Relaxed structures: ZnGa2O4

In ZnGa2O4, a fraction x of the Zn atoms was replaced by Mg. Every composition used one cell of 14 atoms with 2 of these sites, and the atoms and the lattice relaxed.

ZnGa2O4 (Fd-3m), relaxed in PBEsol+D3(BJ) (GPAW):
{"group": "Fd-3m", "origin": 2, "cell": {"a": 8.352}, "sites": [["Ga", "16d", 0, 0, 0.5], ["O", "32e", 0.0104, 0.0104, 0.7396], ["Zn", "8a", 0.125, 0.125, 0.125]]}

MgZnGa4O8 (F-43m), relaxed in r2SCAN (VASP):
{"group": "F-43m", "cell": {"a": 8.35}, "sites": [["Ga", "16e", 0.1245, 0.1245, 0.8755], ["Mg", "4c", 0.25, 0.25, 0.25], ["O", "16e", 0.1139, 0.1139, 0.1139], ["O", "16e", 0.1365, 0.1365, 0.6365], ["Zn", "4b", 0, 0, 0.5]]}

MgZnGa4O8 (F-43m), relaxed in PBEsol+D3(BJ) (GPAW):
{"group": "F-43m", "cell": {"a": 8.362}, "sites": [["Ga", "16e", 0.1244, 0.1244, 0.8756], ["Mg", "4c", 0.25, 0.25, 0.25], ["O", "16e", 0.1146, 0.1146, 0.1146], ["O", "16e", 0.1354, 0.1354, 0.6354], ["Zn", "4b", 0, 0, 0.5]]}
